Relaxed structures: Sr2Pt2Al3

In Sr2Pt2Al3, a fraction x of the Sr atoms was replaced by Ba. Every composition used one cell of 7 atoms with 2 of these sites, and the atoms and the lattice relaxed.

Sr2Pt2Al3 (C2/m), relaxed in PBEsol:
{"group": "C2/m", "cell": {"a": 11.289, "b": 4.166, "c": 7.496, "beta": 120.44}, "sites": [["Al", "2a", 0, 0, 0], ["Al", "4i", 0.1556, 0, 0.4342], ["Pt", "4i", 0.1271, 0.5, 0.2093], ["Sr", "4i", 0.1384, 0.5, 0.7663]]}

Sr2Pt2Al3 (C2/m), relaxed in r2SCAN+SOC:
{"group": "C2/m", "cell": {"a": 11.472, "b": 4.186, "c": 7.531, "beta": 120.92}, "sites": [["Al", "2a", 0, 0, 0], ["Al", "4i", 0.1589, 0, 0.4328], ["Pt", "4i", 0.1268, 0.5, 0.2089], ["Sr", "4i", 0.1374, 0.5, 0.7653]]}

Sr2Pt2Al3 (C2/m), relaxed in HSE06:
{"group": "C2/m", "cell": {"a": 11.443, "b": 4.203, "c": 7.542, "beta": 120.76}, "sites": [["Al", "2a", 0, 0, 0], ["Al", "4i", 0.1596, 0, 0.4324], ["Pt", "4i", 0.1257, 0.5, 0.2093], ["Sr", "4i", 0.1374, 0.5, 0.7652]]}

BaSrPt2Al3 (Cm), relaxed in r2SCAN+SOC:
{"group": "Cm", "cell": {"a": 11.874, "b": 4.203, "c": 7.692, "beta": 122.41}, "sites": [["Al", "2a", 0.0006, 0, 0.9987], ["Al", "2a", 0.1616, 0, 0.434], ["Al", "2a", 0.3381, 0.5, 0.5728], ["Ba", "2a", 0.3627, 0, 0.2349], ["Pt", "2a", 0.1266, 0.5, 0.2097], ["Pt", "2a", 0.3763, 0, 0.7896], ["Sr", "2a", 0.1342, 0.5, 0.7603]]}

BaSrPt2Al3 (Cm), relaxed in HSE06:
{"group": "Cm", "cell": {"a": 11.782, "b": 4.215, "c": 7.737, "beta": 122.29}, "sites": [["Al", "2a", 0.1621, 0, 0.4348], ["Al", "2a", 0.3394, 0.5, 0.5739], ["Al", "2a", 0.499, 0.5, 0.9977], ["Ba", "2a", 0.3617, 0, 0.2347], ["Pt", "2a", 0.1253, 0.5, 0.2119], ["Pt", "2a", 0.3784, 0, 0.789], ["Sr", "2a", 0.1342, 0.5, 0.758]]}

Ba2Pt2Al3 (C2/m), relaxed in PBEsol:
{"group": "C2/m", "cell": {"a": 12.027, "b": 4.188, "c": 7.735, "beta": 123.06}, "sites": [["Al", "2a", 0, 0, 0], ["Al", "4i", 0.1606, 0, 0.4307], ["Ba", "4i", 0.1365, 0.5, 0.763], ["Pt", "4i", 0.1244, 0.5, 0.211]]}

Ba2Pt2Al3 (C2/m), relaxed in r2SCAN+SOC:
{"group": "C2/m", "cell": {"a": 12.29, "b": 4.212, "c": 7.801, "beta": 123.73}, "sites": [["Al", "2a", 0, 0, 0], ["Al", "4i", 0.1641, 0, 0.429], ["Ba", "4i", 0.1353, 0.5, 0.7617], ["Pt", "4i", 0.1241, 0.5, 0.2104]]}

Ba2Pt2Al3 (C2/m), relaxed in HSE06:
{"group": "C2/m", "cell": {"a": 12.189, "b": 4.224, "c": 7.818, "beta": 123.33}, "sites": [["Al", "2a", 0, 0, 0], ["Al", "4i", 0.164, 0, 0.429], ["Ba", "4i", 0.1349, 0.5, 0.7606], ["Pt", "4i", 0.1231, 0.5, 0.2112]]}
